Relaxed structures from a DFT study of interstitial Fe in Ga2O3 (C2/m)

They can include metastable forms and reference structures, such as a clean host or a free molecule. Learned potentials proposed many of the starting structures, and made any amorphous part.

A periodic cell (FeGa32O48, charge +2, atomic moments summing to 3.8 μB), relaxed in r2SCAN:
81
Lattice="7.5168 1.5199 -5.6385 -6.1282 7.5993 -0.0024 4.7396 7.5993 5.6432" pbc="T T T"
O 3.433 6.139 -5.287
Ga 5.24 3.051 -4.613
Ga 5.289 6.12 -4.597
O 7.127 3.048 -4.327
O 1.007 7.492 -4.309
Ga 1.863 9.056 -4.171
Ga 8.115 4.567 -4.045
Ga 2.096 6.035 -3.993
O 4.896 1.501 -3.475
O 4.877 4.591 -3.477
O 4.955 7.677 -3.426
Fe 3.642 10.336 -2.655
O 2.332 9.1 -2.294
O 2.603 3.041 -2.17
O 2.546 6.073 -2.217
O 8.752 7.549 -2.212
O 2.498 12.026 -2.242
Ga 5.331 4.588 -1.712
Ga -0.718 6.051 -1.688
Ga 5.445 7.583 -1.659
Ga -0.789 9.074 -1.705
O 0.288 4.54 -1.393
O 6.425 6.045 -1.415
O 0.251 7.587 -1.391
O 0.143 10.637 -1.434
Ga 5.785 10.671 -1.405
O 6.523 9.043 -1.344
O 6.523 12.288 -1.341
Ga 8.322 6.066 -1.056
Ga 8.412 9.082 -1.056
Ga 2.188 1.536 -1.016
Ga 2.183 4.561 -1.039
Ga 2.149 7.558 -1.049
Ga 1.891 10.668 -0.842
O 4.108 10.616 -0.487
O 4.07 4.589 -0.351
O -2.037 6.104 -0.356
O 4.064 7.632 -0.402
O 10.235 9.105 -0.362
O 4.067 13.622 -0.388
O -2.044 9.121 -0.311
O 2.032 6.077 0.333
O 8.155 7.566 0.342
O 2.006 9.13 0.32
O 8.134 10.645 0.333
O 2.012 12.169 0.345
O 2.04 3.026 0.404
O -4.102 7.664 0.432
Ga 3.918 6.096 1.035
Ga -2.098 7.579 0.98
Ga 3.926 9.107 1.006
Ga -2.133 10.705 1.002
Ga 3.926 12.159 1.027
Ga 3.858 15.153 1.038
O 5.832 9.139 1.349
O -0.227 10.684 1.312
O 5.833 12.116 1.341
O -0.329 4.593 1.38
O 5.82 6.123 1.371
O -0.235 7.595 1.368
Ga 0.735 6.071 1.667
Ga 6.837 7.628 1.675
Ga 0.699 9.137 1.69
Ga 6.859 10.628 1.712
Ga 0.697 12.224 1.696
O 3.546 10.627 2.139
O 3.59 4.567 2.202
O 3.523 7.615 2.17
O 3.518 13.641 2.193
O -2.236 9.181 2.291
O 1.232 12.208 3.435
O 1.167 9.133 3.452
O 1.185 15.233 3.456
Ga 4.027 7.626 3.931
Ga 4.018 10.637 3.926
Ga -2.094 12.213 3.976
O 5.032 9.134 4.245
O -1.088 13.728 4.276
Ga 0.891 10.696 4.593
Ga 0.821 13.705 4.59
O 2.714 10.661 5.273

A periodic cell (FeGa64O96, charge +2, atomic moments summing to 3.8 μB), relaxed in r2SCAN:
161
Lattice="0 -12.1589 0 10.8679 0 5.6456 -2.7772 -6.0795 11.2817" pbc="T T T"
O -0.311 -7.591 1.389
O -0.297 -4.584 1.39
Ga 0.507 -12.221 1.487
Ga 0.629 -9.124 1.609
Ga 0.711 -6.089 1.674
Ga 0.71 -3.083 1.68
O 3.573 -7.601 2.202
O 3.548 -4.545 2.21
O 3.575 -1.46 2.207
O 3.885 -10.583 2.292
Fe 2.246 -10.936 3.012
O 0.959 -12.201 3.368
O 1.117 -9.242 3.429
O 1.19 -6.111 3.447
O 1.177 -3.053 3.451
Ga 4.036 -7.564 3.973
Ga 4.032 -4.553 3.982
Ga 4.043 -1.534 3.981
Ga 4.392 -10.62 4.233
O 5.133 -12.243 4.303
O 5.134 -9.005 4.307
O 5.037 -6.062 4.264
O 5.036 -3.042 4.261
Ga 0.765 -13.737 4.625
Ga 7.03 -12.197 4.586
Ga 7.031 -9.066 4.588
Ga 0.807 -7.597 4.614
Ga 6.951 -6.061 4.597
Ga 0.819 -4.582 4.609
Ga 6.948 -3.06 4.596
Ga 0.509 -10.604 4.841
O 2.732 -10.65 5.178
O 2.672 -13.642 5.254
O 8.856 -12.17 5.292
O 8.854 -9.11 5.292
O 2.687 -7.641 5.268
O 8.839 -6.071 5.303
O 2.698 -4.562 5.295
O 8.825 -3.064 5.299
O 0.614 -12.146 5.993
O 6.756 -10.641 5.983
O 0.618 -9.11 6.029
O 6.791 -7.576 5.994
O 0.649 -6.095 6.009
O 6.766 -4.566 5.996
O 0.643 -3.039 6.011
O 6.776 -1.544 5.993
Ga 2.55 -12.17 6.669
Ga 8.601 -10.637 6.683
Ga 2.555 -9.102 6.688
Ga 8.651 -7.576 6.695
Ga 2.533 -6.074 6.699
Ga 8.653 -4.574 6.702
Ga 2.531 -3.05 6.696
Ga 8.61 -1.574 6.697
O -1.684 -13.685 7.029
O 4.453 -12.149 6.992
O -1.668 -10.632 6.987
O 10.494 -10.637 6.983
O 4.457 -9.137 6.991
O -1.685 -7.572 7.033
O 4.435 -6.091 7.011
O -1.678 -4.555 7.041
O 4.433 -3.038 7.004
O 10.508 -1.62 6.996
Ga -0.685 -15.197 7.337
Ga 5.44 -13.681 7.301
Ga -0.719 -12.164 7.349
Ga 5.468 -10.645 7.344
Ga 5.453 -7.604 7.296
Ga -0.674 -6.064 7.337
Ga 5.431 -4.564 7.3
Ga -0.733 -9.096 7.362
O 2.165 -13.672 7.824
O 8.28 -12.184 7.824
O 2.178 -10.64 7.795
O 8.256 -9.108 7.827
O 2.167 -7.603 7.838
O 8.297 -6.083 7.87
O 2.155 -4.562 7.856
O 8.271 -3.075 7.867
O -0.196 -15.192 9.109
O 5.915 -13.669 9.075
O -0.191 -12.146 9.095
O 5.943 -10.641 9.103
O -0.191 -9.118 9.101
O 5.909 -7.613 9.075
O -0.201 -6.074 9.118
O 5.904 -4.561 9.072
Ga 2.659 -13.675 9.596
Ga 8.694 -12.208 9.603
Ga 2.628 -10.643 9.592
Ga 8.684 -9.095 9.6
Ga 2.662 -7.606 9.607
Ga 8.791 -6.094 9.636
Ga 2.667 -4.561 9.618
Ga 8.767 -3.074 9.63
O 3.647 -15.193 9.893
O 9.745 -13.694 9.912
O 3.641 -12.15 9.88
O 9.64 -10.646 9.876
O 3.637 -9.133 9.885
O 9.782 -7.636 9.898
O 3.646 -6.086 9.908
O 9.789 -4.577 9.927
Ga 5.56 -15.197 10.23
Ga -0.567 -13.664 10.248
Ga -0.565 -7.605 10.247
Ga 5.564 -6.082 10.226
Ga -0.565 -16.706 10.261
Ga 5.541 -12.16 10.256
Ga -0.573 -10.635 10.262
Ga 5.538 -9.12 10.253
O 7.443 -15.202 10.938
O 1.327 -13.67 10.919
O 1.315 -10.629 10.926
O 1.324 -7.59 10.927
O 7.451 -6.086 10.933
O 1.341 -16.72 10.962
O 7.424 -12.165 10.951
O 7.422 -9.108 10.952
O 5.392 -13.671 11.628
O -0.733 -12.163 11.649
O 5.374 -10.634 11.647
O 5.392 -7.602 11.627
O 5.403 -4.558 11.622
O -0.714 -15.221 11.689
O -0.734 -9.097 11.656
O -0.729 -6.029 11.716
Ga 1.233 -15.135 12.281
Ga 7.269 -13.678 12.336
Ga 1.153 -12.137 12.329
Ga 7.262 -10.635 12.341
Ga 1.148 -9.112 12.337
Ga 7.27 -7.592 12.334
Ga 1.267 -6.107 12.259
Ga 7.282 -4.555 12.323
O 3.113 -15.173 12.64
O 3.051 -12.152 12.655
O 3.048 -9.099 12.662
O 3.122 -6.081 12.659
Ga 4.096 -16.702 12.945
Ga 4.036 -10.627 12.947
Ga 4.085 -13.648 12.952
Ga 4.094 -7.611 12.956
O 6.911 -15.2 13.492
O 6.939 -12.153 13.5
O 6.941 -9.112 13.503
O 6.899 -6.07 13.484
O 4.506 -16.709 14.734
O 4.584 -13.637 14.712
O 4.532 -10.637 14.712
O 4.584 -7.631 14.719
Ga 7.399 -6.073 15.242
Ga 7.408 -15.195 15.257
Ga 7.392 -12.153 15.279
Ga 7.387 -9.112 15.285
O 8.399 -16.718 15.569
O 8.399 -13.675 15.572
O 8.399 -10.631 15.558
O 8.397 -7.587 15.578

A periodic cell (FeGa32O48, charge +2, atomic moments summing to 3.8 μB), relaxed in r2SCAN:
81
Lattice="7.5168 1.5199 -5.6385 -6.1282 7.5993 -0.0024 4.7396 7.5993 5.6432" pbc="T T T"
O 3.425 6.091 -5.235
Ga 5.269 3.057 -4.586
Ga 5.375 6.018 -4.633
O 7.163 3.089 -4.28
O 1.008 7.556 -4.305
Ga 1.906 9.129 -4.129
Ga 8.257 4.538 -3.963
Ga 1.992 6.029 -4.038
O 4.905 1.515 -3.467
O 4.926 4.581 -3.419
O 5.287 7.562 -3.352
Fe 3.637 7.769 -2.588
O 2.373 9.085 -2.266
O 2.568 3.023 -2.21
O 2.477 6.132 -2.217
O 8.681 7.579 -2.168
O 2.622 12.093 -2.206
Ga 5.421 4.527 -1.657
Ga -0.801 6.006 -1.697
Ga -0.781 9.124 -1.702
Ga 5.429 10.652 -1.651
O 0.289 4.546 -1.403
O 0.145 7.561 -1.422
Ga 5.795 7.582 -1.377
O 6.533 9.203 -1.352
O 0.276 10.598 -1.385
O 6.435 12.16 -1.37
O 6.531 5.959 -1.334
Ga 2.197 1.513 -1.033
Ga 2.191 4.52 -1.049
Ga 8.42 6.013 -1.038
Ga 8.416 9.145 -1.028
Ga 2.173 10.633 -1.026
Ga 1.873 7.533 -0.793
O 4.131 7.556 -0.456
O 4.074 4.563 -0.365
O 10.243 9.108 -0.355
O 4.073 10.557 -0.377
O 4.109 13.636 -0.35
O -2.044 6.054 -0.306
O -2.051 9.114 -0.342
O 2.044 3.011 0.348
O 2.016 9.079 0.342
O 2.012 6.04 0.375
O -4.091 7.544 0.43
O 8.139 7.575 0.35
O 8.173 10.658 0.357
O 2.045 12.094 0.361
Ga 3.943 6.038 1.04
Ga -2.113 7.619 0.992
Ga 3.945 9.096 1.034
Ga 3.863 15.166 1.039
Ga -2.206 10.62 1.059
Ga 3.902 12.103 1.056
O -0.217 7.602 1.32
O -0.255 4.519 1.359
O 5.847 6.076 1.365
O 5.852 9.065 1.354
O -0.298 10.64 1.382
O 5.799 12.09 1.367
Ga 0.682 6.045 1.718
Ga 6.868 7.57 1.73
Ga 0.708 9.144 1.712
Ga 6.837 10.594 1.658
Ga 0.71 12.156 1.678
O 3.547 4.542 2.2
O 3.556 7.571 2.152
O -2.538 9.065 2.21
O 3.559 10.583 2.201
O 3.496 13.632 2.18
O 1.248 9.135 3.446
O 1.187 12.166 3.457
O 1.213 15.18 3.493
Ga 4.024 7.582 3.933
Ga 4.047 10.603 3.974
Ga -2.082 12.153 3.967
O 5.042 9.082 4.268
O -1.096 13.677 4.253
Ga 0.821 10.643 4.598
Ga 0.795 13.659 4.635
O 2.708 10.642 5.283

A periodic cell (FeGa64O96, charge +2, atomic moments summing to 3.8 μB), relaxed in r2SCAN:
161
Lattice="0 -12.1589 0 10.8679 0 5.6456 -2.7772 -6.0795 11.2817" pbc="T T T"
O -0.279 -4.56 1.346
O -0.294 -10.635 1.404
O -0.304 -7.618 1.397
O -0.295 -1.505 1.394
Ga 0.701 -12.149 1.699
Ga 0.708 -9.123 1.7
Ga 0.65 -6.098 1.733
Ga 0.664 -3.026 1.72
O 3.539 -10.637 2.22
O 3.552 -7.596 2.203
O 3.564 -4.559 2.162
O 3.549 -1.527 2.193
O 1.19 -12.163 3.472
O 1.184 -9.122 3.479
O 1.194 -6.078 3.47
O 1.198 -3.047 3.462
Ga 4.049 -10.644 3.983
Ga 4.046 -7.601 3.973
Ga 4.012 -4.564 3.959
Ga 4.042 -1.529 3.966
O 5.023 -3.054 4.246
O 5.03 -12.169 4.261
O 5.032 -9.12 4.265
O 5.022 -6.073 4.251
Ga 0.821 -13.688 4.616
Ga 6.944 -12.162 4.593
Ga 0.822 -10.649 4.624
Ga 6.947 -9.119 4.593
Ga 0.82 -7.595 4.616
Ga 6.922 -6.081 4.62
Ga 0.815 -4.56 4.63
Ga 6.923 -3.041 4.619
O 2.712 -13.685 5.288
O 8.828 -12.158 5.304
O 2.725 -10.638 5.325
O 8.833 -9.116 5.3
O 2.709 -7.606 5.292
O 8.807 -6.089 5.317
O 2.702 -4.566 5.295
O 8.808 -3.03 5.315
O 6.786 -10.641 5.987
O 6.775 -7.596 5.993
O 0.652 -6.097 6.021
O 6.758 -4.561 6.012
O 0.652 -3.033 6.015
O 6.779 -1.526 5.992
O 0.67 -12.133 6.055
O 0.66 -9.163 6.076
Ga 2.622 -12.211 6.644
Ga 2.641 -9.084 6.633
Ga 8.666 -10.638 6.689
Ga 8.651 -7.601 6.7
Ga 2.536 -6.079 6.702
Ga 8.647 -4.558 6.703
Ga 2.536 -3.052 6.7
Ga 8.657 -1.515 6.702
O -1.707 -13.695 7.031
O 4.499 -12.18 7.011
O 4.504 -9.109 7.014
O 4.435 -6.089 7.027
O -1.689 -4.542 7.037
O 4.435 -3.037 7.021
Ga -0.868 -9.065 7.149
Ga -0.682 -15.194 7.32
Ga 5.474 -13.704 7.316
Ga -0.767 -12.163 7.253
Ga 5.477 -10.647 7.309
Ga 5.474 -7.581 7.322
Ga -0.68 -6.043 7.326
Ga 5.421 -4.561 7.313
O 2.175 -13.663 7.85
O 8.297 -12.153 7.857
O 2.487 -10.674 7.931
O 8.285 -9.124 7.851
O 2.182 -7.642 7.853
O 8.329 -6.079 7.867
O 2.156 -4.566 7.858
O 8.328 -3.04 7.865
Fe 0.845 -10.412 8.694
O -0.409 -9.093 9.02
O -0.205 -15.176 9.093
O 5.973 -13.716 9.077
O -0.295 -12.065 9.082
O 5.888 -10.64 9.097
O 5.97 -7.561 9.083
O -0.212 -6.074 9.098
O 5.918 -4.556 9.077
Ga 2.643 -13.705 9.62
Ga 8.796 -12.161 9.621
Ga 8.787 -9.123 9.61
Ga 2.646 -7.571 9.627
Ga 8.774 -6.082 9.649
Ga 2.638 -4.556 9.63
Ga 8.78 -3.043 9.644
O 3.646 -15.208 9.909
O 9.788 -13.681 9.936
O 3.741 -12.262 9.948
Ga 3.007 -10.642 9.883
O 9.786 -10.638 9.934
O 3.741 -9.02 9.941
O 9.784 -7.607 9.941
O 3.643 -6.067 9.91
O 9.788 -4.564 9.92
Ga 5.561 -15.214 10.245
Ga 5.64 -12.208 10.232
Ga 5.638 -9.074 10.234
Ga 5.554 -6.055 10.242
Ga -0.575 -16.703 10.254
Ga -0.591 -13.692 10.26
Ga -0.621 -7.55 10.27
Ga -0.908 -10.675 10.505
O 1.346 -10.646 10.835
O 1.303 -16.716 10.941
O 7.449 -15.208 10.95
O 1.293 -13.641 10.915
O 7.463 -12.165 10.936
O 7.465 -9.107 10.939
O 1.279 -7.641 10.903
O 7.436 -6.055 10.946
O 5.397 -13.702 11.64
O 5.363 -10.636 11.626
O -0.78 -9.132 11.643
O 5.385 -7.574 11.639
O 5.374 -4.554 11.643
O -0.746 -15.185 11.654
O -0.778 -12.168 11.681
O -0.748 -6.081 11.656
Ga 1.14 -15.203 12.344
Ga 7.255 -13.705 12.34
Ga 1.164 -12.176 12.333
Ga 7.213 -10.641 12.328
Ga 1.159 -9.107 12.323
Ga 7.224 -7.547 12.341
Ga 1.137 -6.069 12.344
Ga 7.261 -4.549 12.348
O 3.066 -12.144 12.64
O 9.107 -10.643 12.635
O 3.062 -9.133 12.633
O 9.123 -7.511 12.648
O 3.042 -15.189 12.656
O 3.039 -6.084 12.652
Ga 4.038 -16.716 12.946
Ga 4.059 -13.677 12.944
Ga 4.047 -7.599 12.945
Ga 4.077 -10.638 12.991
O 6.902 -15.201 13.515
O 6.864 -12.173 13.469
O 6.883 -9.096 13.466
O 6.882 -6.051 13.515
O 4.512 -16.72 14.719
O 4.519 -13.668 14.723
O 4.55 -10.639 14.75
O 4.519 -7.612 14.72
Ga 7.288 -12.196 15.243
Ga 7.295 -9.074 15.245
Ga 7.393 -15.197 15.281
Ga 7.377 -6.056 15.278
O 8.383 -13.655 15.547
O 8.238 -10.637 15.514
O 8.396 -16.711 15.573
O 8.358 -7.595 15.555

A periodic cell (FeGa32O48, charge +1, atomic moments summing to 2.9 μB), relaxed in r2SCAN:
81
Lattice="7.5168 1.5199 -5.6385 -6.1282 7.5993 -0.0024 4.7396 7.5993 5.6432" pbc="T T T"
O 3.423 6.106 -5.339
Ga 5.299 3.064 -4.605
Ga 5.302 6.085 -4.607
O 7.193 3.069 -4.247
O 1.082 7.602 -4.235
Ga 2.065 9.149 -3.97
Ga 8.206 4.574 -3.936
Ga 2.22 6.176 -3.928
O 4.869 4.578 -3.455
O 4.904 1.57 -3.445
O 4.88 7.59 -3.444
O 2.592 6.129 -2.15
O 8.676 7.586 -2.187
O 2.546 9.165 -2.197
O 2.568 12.179 -2.171
O 2.591 3.03 -2.143
Ga 5.436 10.577 -1.761
Ga 5.366 4.568 -1.691
Ga 5.36 7.589 -1.674
Ga -0.753 9.145 -1.678
Ga -0.652 6.155 -1.562
O 0.287 4.573 -1.421
O 6.364 6.085 -1.406
O 6.394 9.079 -1.372
O 0.236 10.658 -1.389
O 0.306 7.676 -1.336
O 6.287 12.162 -1.288
Ga 2.188 1.497 -1.025
Ga 2.19 4.578 -1.038
Ga 8.257 6.085 -1.024
Ga 2.191 7.66 -1.029
Ga 8.303 9.107 -1.045
Ga 2.136 10.666 -1.032
O -2.052 6.075 -0.351
O -2.072 9.094 -0.357
O 10.203 9.13 -0.352
O 4.116 10.59 -0.4
O 4.11 13.754 -0.399
O 4.063 4.57 -0.349
O 4.054 7.639 -0.333
O 8.16 10.622 0.334
O 1.805 12.174 0.306
O 1.981 3.048 0.354
O 1.975 6.094 0.351
O -4.125 7.585 0.354
O 8.136 7.594 0.356
O 2.011 9.169 0.36
Ga 4.484 12.173 0.572
Ga 3.833 6.106 1.021
Ga -2.241 7.581 1.036
Ga -2.288 10.615 1.001
Ga 3.904 9.103 1.072
Ga 3.908 15.261 1.051
O -0.318 4.559 1.369
O 5.721 6.16 1.366
O -0.336 7.591 1.387
O 5.814 9.167 1.421
O -0.417 10.573 1.393
O 6.077 12.186 1.456
Ga 0.411 12.166 1.573
Ga 0.668 6.08 1.687
Ga 6.801 7.62 1.667
Ga 0.677 9.109 1.657
Ga 6.949 10.596 1.729
Fe 2.88 12.169 2.106
O 3.524 4.557 2.154
O 3.481 7.589 2.211
O -2.652 9.101 2.165
O 3.376 10.394 2.396
O 3.432 13.931 2.362
O 1.042 12.147 3.377
O 1.133 15.201 3.436
O 1.039 9.123 3.45
Ga -2.097 12.215 3.88
Ga 4.003 7.605 3.966
Ga 4.075 10.6 4.096
O 5.041 9.083 4.314
O -1.113 13.698 4.254
Ga 0.75 10.633 4.606
Ga 0.789 13.696 4.588
O 2.668 10.655 5.3

A periodic cell (FeGa32O48, charge +3, atomic moments summing to 4.8 μB), relaxed in r2SCAN:
81
Lattice="7.5168 1.5199 -5.6385 -6.1282 7.5993 -0.0024 4.7396 7.5993 5.6432" pbc="T T T"
O 3.416 6.103 -5.21
Ga 5.355 3.022 -4.616
Ga 5.365 6.13 -4.623
O 7.244 3.03 -4.269
O 1.05 7.617 -4.258
Ga 1.994 6.09 -4.028
Ga 2.092 9.112 -3.985
Ga 8.16 4.563 -3.906
O 5.09 4.583 -3.472
O 4.931 1.556 -3.417
O 5.014 7.604 -3.42
O 2.572 3.2 -2.224
Ga 3.895 4.56 -2.191
O 2.563 5.917 -2.211
O 8.768 7.679 -2.238
O 2.647 9.027 -2.241
O 2.642 12.166 -2.192
Ga -0.866 6.148 -1.736
Ga -0.652 9.132 -1.662
Ga 5.474 10.667 -1.668
Ga 5.475 7.603 -1.646
O 0.075 4.575 -1.526
O 6.533 6.107 -1.43
O 0.306 7.555 -1.441
O 6.444 9.143 -1.365
O 0.414 10.61 -1.417
O 6.451 12.203 -1.404
Ga 8.441 6.171 -1.123
Ga 8.349 9.173 -1.059
Ga 2.326 10.56 -1.138
Ga 2.21 1.529 -1.036
Ga 2.204 7.589 -1.032
Ga 1.711 4.568 -0.772
Fe 6.148 4.563 -0.467
O 4.215 4.568 -0.359
O 4.106 7.528 -0.359
O -2.029 9.207 -0.373
O 10.238 9.155 -0.359
O 4.118 10.643 -0.368
O 4.109 13.69 -0.367
O -2.048 6.155 -0.311
O 2.006 6.084 0.347
O 8.174 7.646 0.316
O 2.059 9.087 0.315
O 1.95 12.17 0.33
O 1.995 3.067 0.358
O -4.085 7.649 0.361
O 8.154 10.663 0.39
Ga 3.916 9.109 1.025
Ga 3.906 12.17 0.998
Ga 3.887 15.244 1.036
Ga 3.923 6.116 1.092
Ga -2.187 7.628 1.073
Ga -2.215 10.641 1.073
O -0.222 4.601 1.266
O 5.924 5.989 1.309
O -0.204 10.784 1.305
O -0.28 7.699 1.352
O 5.808 9.082 1.394
O 5.78 12.152 1.355
Ga 6.869 7.585 1.649
Ga 6.748 10.615 1.599
Ga 0.658 6.168 1.685
Ga 0.751 9.198 1.655
Ga 0.915 12.188 1.923
O 3.44 10.647 2.131
O 3.431 13.692 2.135
O 3.575 4.58 2.173
O 3.58 7.609 2.21
O -2.546 9.153 2.202
O 1.185 9.194 3.442
O 1.176 15.222 3.437
O 1.315 12.198 3.632
Ga 3.875 10.6 3.906
Ga 4.076 7.636 3.986
Ga -2.079 12.187 3.955
O 5.051 9.196 4.211
O -1.07 13.7 4.24
Ga 0.8 10.648 4.702
Ga 0.796 13.741 4.689
O 2.697 10.632 5.33

A periodic cell (FeGa64O96, charge +3, atomic moments summing to 4.8 μB), relaxed in r2SCAN:
161
Lattice="0 -12.1589 0 10.8679 0 5.6456 -2.7772 -6.0795 11.2817" pbc="T T T"
O -0.255 -7.594 1.295
O -0.29 -10.661 1.375
O -0.29 -4.529 1.376
O -0.286 -1.515 1.385
Ga 0.717 -12.166 1.686
Ga 0.639 -9.14 1.742
Ga 0.641 -6.05 1.742
Ga 0.716 -3.022 1.686
O 3.576 -10.631 2.213
O 3.562 -7.593 2.19
O 3.577 -4.556 2.216
O 3.57 -1.513 2.211
O 1.194 -12.148 3.457
O 1.193 -9.111 3.47
O 1.194 -6.081 3.47
O 1.196 -3.044 3.454
Ga 4.046 -10.634 3.998
Ga 3.998 -7.594 3.998
Ga 4.046 -4.553 4
Ga 4.059 -1.513 3.982
O 5.036 -9.097 4.228
O 5.034 -6.091 4.231
O 5.045 -12.147 4.264
O 5.044 -3.039 4.267
Ga 0.839 -13.677 4.596
Ga 6.957 -12.159 4.586
Ga 0.816 -10.636 4.617
Ga 0.806 -7.597 4.64
Ga 0.817 -4.556 4.614
Ga 6.957 -3.031 4.587
Ga 6.907 -9.14 4.707
Ga 6.906 -6.05 4.706
O 2.72 -13.676 5.286
O 8.841 -12.147 5.289
O 2.706 -10.632 5.299
O 8.806 -9.146 5.346
O 2.685 -7.598 5.309
O 8.806 -6.046 5.345
O 2.706 -4.563 5.301
O 8.841 -3.044 5.289
O 0.649 -12.168 6.019
O 6.768 -10.65 6.006
O 0.638 -9.132 6.02
O 0.638 -6.066 6.019
O 6.767 -4.544 6.006
O 0.65 -3.027 6.017
O 6.783 -1.517 5.992
O 6.755 -7.597 6.063
Ga 2.58 -12.133 6.649
Ga 2.583 -3.064 6.65
Ga 8.661 -10.648 6.716
Ga 2.514 -9.12 6.715
Ga 8.657 -7.596 6.723
Ga 2.514 -6.079 6.716
Ga 8.661 -4.543 6.715
Ga 8.666 -1.515 6.681
O 4.462 -12.155 7.023
O 4.42 -9.119 7.013
O -1.691 -7.599 7.048
O 4.42 -6.081 7.015
O 4.463 -3.043 7.026
O -1.718 -10.63 7.062
O -1.72 -4.568 7.059
Ga -0.753 -15.211 7.229
Ga -0.753 -12.149 7.231
Ga 5.452 -13.678 7.312
Ga 5.43 -10.625 7.299
Ga -0.693 -9.115 7.325
Ga 5.405 -7.6 7.345
Ga -0.695 -6.082 7.322
Ga 5.431 -4.575 7.299
O 2.269 -13.679 7.792
O 8.302 -12.165 7.854
O 2.158 -10.669 7.863
O 8.35 -9.117 7.872
O 2.145 -7.6 7.864
O 8.349 -6.074 7.872
O 2.154 -4.529 7.862
O 8.302 -3.026 7.853
O 5.98 -10.575 9.047
O 5.984 -4.626 9.046
O -0.217 -15.05 9.07
Ga 1.1 -13.684 9.095
O 5.967 -13.679 9.085
O -0.216 -12.312 9.075
O -0.204 -9.148 9.098
O 5.918 -7.6 9.098
O -0.206 -6.052 9.095
Ga 8.808 -12.162 9.612
Ga 2.672 -10.655 9.622
Ga 2.651 -7.602 9.626
Ga 2.672 -4.55 9.619
Ga 8.808 -3.03 9.611
Ga 8.777 -9.115 9.653
Ga 8.776 -6.075 9.653
O 3.741 -15.228 9.873
O 9.796 -13.675 9.939
O 3.739 -12.136 9.874
O 9.779 -10.638 9.942
O 3.644 -9.124 9.908
O 9.785 -7.595 9.918
O 3.644 -6.079 9.907
O 9.78 -4.554 9.942
Ga 5.669 -15.276 10.142
Ga 5.667 -12.084 10.147
Ga -0.554 -7.599 10.244
Ga -0.584 -16.739 10.273
Ga -0.584 -10.617 10.28
Ga 5.554 -9.098 10.253
Ga 5.555 -6.1 10.254
Ga -1.077 -13.673 10.528
Fe 3.36 -13.684 10.812
O 1.309 -16.634 10.924
O 7.459 -15.187 10.93
O 1.421 -13.681 10.931
O 7.46 -12.168 10.931
O 1.31 -10.722 10.927
O 1.317 -7.597 10.937
O 7.446 -9.111 10.958
O 7.447 -6.085 10.959
O 5.282 -13.675 11.631
O 5.39 -10.627 11.61
O -0.725 -9.135 11.65
O -0.727 -6.055 11.648
O 5.388 -4.569 11.611
O -0.79 -15.179 11.656
O -0.789 -12.168 11.657
O 5.379 -7.597 11.652
Ga 7.258 -13.679 12.293
Ga 7.249 -10.611 12.331
Ga 1.158 -9.105 12.342
Ga 1.157 -6.083 12.339
Ga 7.246 -4.586 12.332
Ga 1.129 -15.215 12.382
Ga 1.137 -12.131 12.387
Ga 7.261 -7.599 12.361
O 3.124 -15.087 12.592
O 3.125 -12.258 12.597
O 9.136 -13.68 12.672
O 3.057 -9.139 12.652
O 3.057 -6.045 12.65
Ga 4.076 -16.692 12.94
Ga 4.077 -10.651 12.938
Ga 4.034 -7.591 12.945
Ga 4.227 -13.673 13.21
O 6.799 -15.195 13.437
O 6.8 -12.161 13.437
O 6.9 -9.12 13.517
O 6.901 -6.077 13.518
O 4.517 -16.673 14.723
O 4.515 -10.673 14.722
O 4.519 -7.594 14.711
O 4.648 -13.674 14.912
Ga 7.22 -15.257 15.218
Ga 7.22 -12.097 15.218
Ga 7.413 -9.121 15.281
Ga 7.414 -6.078 15.282
O 8.155 -13.677 15.431
O 8.393 -16.666 15.515
O 8.393 -10.689 15.516
O 8.414 -7.6 15.568

A periodic cell (FeGa32O48, charge +3, atomic moments summing to 4.8 μB), relaxed in r2SCAN:
81
Lattice="7.5168 1.5199 -5.6385 -6.1282 7.5993 -0.0024 4.7396 7.5993 5.6432" pbc="T T T"
Ga 5.395 3.035 -4.602
Ga 5.29 6.046 -4.506
O 1.129 7.485 -4.277
O 7.286 2.979 -4.197
Ga 2.172 9.047 -3.953
Ga 8.266 4.525 -3.949
O 4.973 1.519 -3.417
O 4.961 4.509 -3.442
O 4.944 7.58 -3.398
Fe 1.141 6.067 -2.927
O 2.564 3.051 -2.17
O 8.82 7.535 -2.158
O 2.579 9.063 -2.168
O 2.708 12.203 -2.175
O 2.72 6.078 -2.068
Ga 5.461 4.519 -1.687
Ga -0.626 9.095 -1.661
Ga 5.447 7.604 -1.647
Ga 5.487 10.645 -1.628
O 0.365 4.653 -1.48
Ga -0.912 6.05 -1.52
O 0.341 7.476 -1.493
O 6.419 6.062 -1.386
O 6.483 9.114 -1.388
O 0.361 10.617 -1.355
O 6.337 12.307 -1.356
Ga 2.267 10.622 -1.061
Ga 2.246 1.479 -1.048
Ga 8.253 6.066 -0.997
Ga 8.375 9.12 -1.044
Ga 2.312 4.51 -0.906
Ga 2.296 7.626 -0.898
O 4.179 4.515 -0.353
O -1.978 9.053 -0.363
O 4.174 7.625 -0.29
O 10.255 9.098 -0.324
O 4.133 10.631 -0.325
O 4.229 13.657 -0.252
O -2.094 6.048 -0.223
Ga 6.359 13.629 0.146
O 8.194 13.622 0.204
O 2.058 2.977 0.339
O -4.084 7.545 0.334
O 8.223 10.668 0.315
O 2.067 6.09 0.383
O 8.18 7.555 0.369
O 2.088 9.12 0.385
O 2.058 12.174 0.356
Ga 3.992 6.1 0.999
Ga -2.136 10.554 0.973
Ga -2.193 7.576 1.118
Ga 4.004 9.112 1.108
Ga 3.864 12.069 1.069
Ga 3.867 15.252 1.059
O -0.255 7.553 1.35
O -0.259 4.522 1.374
O 5.856 6.076 1.41
O 5.916 9.185 1.394
O -0.275 10.612 1.421
O 5.873 12.23 1.384
Ga 0.696 12.144 1.649
Ga 0.738 6.036 1.708
Ga 6.822 7.62 1.671
Ga 0.722 9.084 1.655
Ga 6.968 10.692 1.682
O 3.464 4.528 1.981
O 3.64 7.568 2.234
O -2.526 9.115 2.232
O 3.619 10.62 2.253
O 3.737 13.663 2.259
O 1.21 9.101 3.422
O 1.326 12.175 3.373
O 1.23 15.152 3.429
Ga -2.522 12.1 3.7
Ga 4.072 7.541 4.006
Ga 4.169 10.615 4.005
O 5.086 9.053 4.282
O -1.185 13.479 4.294
Ga 1.013 10.634 4.512
Ga 0.853 13.656 4.547
O 2.823 10.638 5.296
